Relaxed structures: CsLiCdO2

In CsLiCdO2, every Li atom was replaced by Na, K or Ag. Each began in the structure of CsLiCdO2, and the atoms and the lattice relaxed within its symmetry.

CsNaCdO2 (C2/m), relaxed in PBEsol:
{"group": "C2/m", "cell": {"a": 12.183, "b": 3.893, "c": 8.228, "beta": 100.8}, "sites": [["Cd", "4i", 0.0471, 0, 0.685], ["Cs", "4i", 0.1563, 0.5, 0.1427], ["Na", "4i", 0.182, 0.5, 0.5525], ["O", "4i", 0.1113, 0.5, 0.7937], ["O", "4i", 0.126, 0, 0.4361]]}

CsKCdO2 (C2/m), relaxed in PBEsol:
{"group": "C2/m", "cell": {"a": 13.501, "b": 3.721, "c": 9.564, "beta": 109.78}, "sites": [["Cd", "4i", 0.0239, 0, 0.7534], ["Cs", "4i", 0.1894, 0.5, 0.1353], ["K", "4i", 0.1552, 0.5, 0.5291], ["O", "4i", 0.1116, 0.5, 0.7892], ["O", "4i", 0.1388, 0, 0.3333]]}

CsAgCdO2 (C2/m), unstable to distortion according to a learned potential, relaxed in PBEsol:
{"group": "C2/m", "cell": {"a": 14.985, "b": 3.668, "c": 8.0, "beta": 108.33}, "sites": [["Ag", "4i", 0.0987, 0, 0.5225], ["Cd", "4i", 0.0378, 0.5, 0.7512], ["Cs", "4i", 0.2077, 0, 0.2021], ["O", "4i", 0.1107, 0.5, 0.3672], ["O", "4i", 0.1189, 0, 0.8194]]}
